Relaxed structures: CoGa

In CoGa, one Co atom in 16 was replaced by Al, Sn or Au. All runs used one cell of 32 atoms, in which the atoms and the lattice relaxed.

CoGa (Pm-3m), relaxed in N12 (VASP):
{"group": "Pm-3m", "cell": {"a": 2.842}, "sites": [["Co", "1a", 0, 0, 0], ["Ga", "1b", 0.5, 0.5, 0.5]]}

Al substituting for Co in CoGa (Pm-3m), 1 in 16, spin-polarized, relaxed in r2SCAN (our DFT code) (doubtful):
{"group": "Fm-3m", "cell": {"a": 11.489}, "sites": [["Al", "4a", 0, 0, 0], ["Co", "4b", 0, 0, 0.5], ["Co", "8c", 0.25, 0.25, 0.25], ["Co", "24d", 0, 0.25, 0.25], ["Co", "24e", 0, 0, 0.2441], ["Ga", "32f", 0.1244, 0.1244, 0.3756], ["Ga", "32f", 0.1302, 0.1302, 0.1302]]}

Al substituting for Co in CoGa (Pm-3m), 1 in 16, spin-polarized, relaxed in PBEsol (our DFT code):
{"group": "Fm-3m", "cell": {"a": 11.44}, "sites": [["Al", "4a", 0, 0, 0], ["Co", "4b", 0, 0, 0.5], ["Co", "8c", 0.25, 0.25, 0.25], ["Co", "24d", 0, 0.25, 0.25], ["Co", "24e", 0, 0, 0.2445], ["Ga", "32f", 0.1237, 0.1237, 0.3763], ["Ga", "32f", 0.13, 0.13, 0.13]]}

Al substituting for Co in CoGa (Pm-3m), 1 in 16, spin-polarized, relaxed in N12 (VASP):
{"group": "Fm-3m", "cell": {"a": 11.447}, "sites": [["Al", "4a", 0, 0, 0], ["Co", "4b", 0, 0, 0.5], ["Co", "8c", 0.25, 0.25, 0.25], ["Co", "24d", 0, 0.25, 0.25], ["Co", "24e", 0, 0, 0.2438], ["Ga", "32f", 0.1236, 0.1236, 0.3764], ["Ga", "32f", 0.1301, 0.1301, 0.1301]]}

Sn substituting for Co in CoGa (Pm-3m), 1 in 16, spin-polarized, relaxed in r2SCAN (our DFT code):
{"group": "Fm-3m", "cell": {"a": 11.601}, "sites": [["Co", "4b", 0, 0, 0.5], ["Co", "8c", 0.25, 0.25, 0.25], ["Co", "24d", 0, 0.25, 0.25], ["Co", "24e", 0, 0, 0.2451], ["Ga", "32f", 0.1235, 0.1235, 0.3765], ["Ga", "32f", 0.1345, 0.1345, 0.1345], ["Sn", "4a", 0, 0, 0]]}

Sn substituting for Co in CoGa (Pm-3m), 1 in 16, spin-polarized, relaxed in PBEsol (our DFT code):
{"group": "Fm-3m", "cell": {"a": 11.536}, "sites": [["Co", "4b", 0, 0, 0.5], ["Co", "8c", 0.25, 0.25, 0.25], ["Co", "24d", 0, 0.25, 0.25], ["Co", "24e", 0, 0, 0.2461], ["Ga", "32f", 0.1232, 0.1232, 0.3768], ["Ga", "32f", 0.1337, 0.1337, 0.1337], ["Sn", "4a", 0, 0, 0]]}

Sn substituting for Co in CoGa (Pm-3m), 1 in 16, spin-polarized, relaxed in N12 (VASP):
{"group": "Fm-3m", "cell": {"a": 11.547}, "sites": [["Co", "4b", 0, 0, 0.5], ["Co", "8c", 0.25, 0.25, 0.25], ["Co", "24d", 0, 0.25, 0.25], ["Co", "24e", 0, 0, 0.2454], ["Ga", "32f", 0.1228, 0.1228, 0.3772], ["Ga", "32f", 0.1339, 0.1339, 0.1339], ["Sn", "4a", 0, 0, 0]]}

Sn substituting for Co in CoGa (Pm-3m), 1 in 16, spin-polarized, relaxed in r2SCAN+rVV10 (our DFT code):
{"group": "Fm-3m", "cell": {"a": 11.56}, "sites": [["Co", "4b", 0, 0, 0.5], ["Co", "8c", 0.25, 0.25, 0.25], ["Co", "24d", 0, 0.25, 0.25], ["Co", "24e", 0, 0, 0.245], ["Ga", "32f", 0.1235, 0.1235, 0.3765], ["Ga", "32f", 0.1344, 0.1344, 0.1344], ["Sn", "4a", 0, 0, 0]]}

Au substituting for Co in CoGa (Pm-3m), 1 in 16, spin-polarized, relaxed in r2SCAN (our DFT code):
{"group": "Fm-3m", "cell": {"a": 11.529}, "sites": [["Au", "4a", 0, 0, 0], ["Co", "4b", 0, 0, 0.5], ["Co", "8c", 0.25, 0.25, 0.25], ["Co", "24d", 0, 0.25, 0.25], ["Co", "24e", 0, 0, 0.2479], ["Ga", "32f", 0.124, 0.124, 0.376], ["Ga", "32f", 0.1311, 0.1311, 0.1311]]}

Au substituting for Co in CoGa (Pm-3m), 1 in 16, spin-polarized, relaxed in PBEsol (our DFT code):
{"group": "Fm-3m", "cell": {"a": 11.468}, "sites": [["Au", "4a", 0, 0, 0], ["Co", "4b", 0, 0, 0.5], ["Co", "8c", 0.25, 0.25, 0.25], ["Co", "24d", 0, 0.25, 0.25], ["Co", "24e", 0, 0, 0.2486], ["Ga", "32f", 0.1238, 0.1238, 0.3762], ["Ga", "32f", 0.1307, 0.1307, 0.1307]]}

Au substituting for Co in CoGa (Pm-3m), 1 in 16, spin-polarized, relaxed in N12 (VASP):
{"group": "Fm-3m", "cell": {"a": 11.478}, "sites": [["Au", "4a", 0, 0, 0], ["Co", "4b", 0, 0, 0.5], ["Co", "8c", 0.25, 0.25, 0.25], ["Co", "24d", 0, 0.25, 0.25], ["Co", "24e", 0, 0, 0.2485], ["Ga", "32f", 0.1236, 0.1236, 0.3764], ["Ga", "32f", 0.1308, 0.1308, 0.1308]]}

Au substituting for Co in CoGa (Pm-3m), 1 in 16, spin-polarized, relaxed in r2SCAN+rVV10 (our DFT code):
{"group": "Fm-3m", "cell": {"a": 11.489}, "sites": [["Au", "4a", 0, 0, 0], ["Co", "4b", 0, 0, 0.5], ["Co", "8c", 0.25, 0.25, 0.25], ["Co", "24d", 0, 0.25, 0.25], ["Co", "24e", 0, 0, 0.2479], ["Ga", "32f", 0.124, 0.124, 0.376], ["Ga", "32f", 0.131, 0.131, 0.131]]}
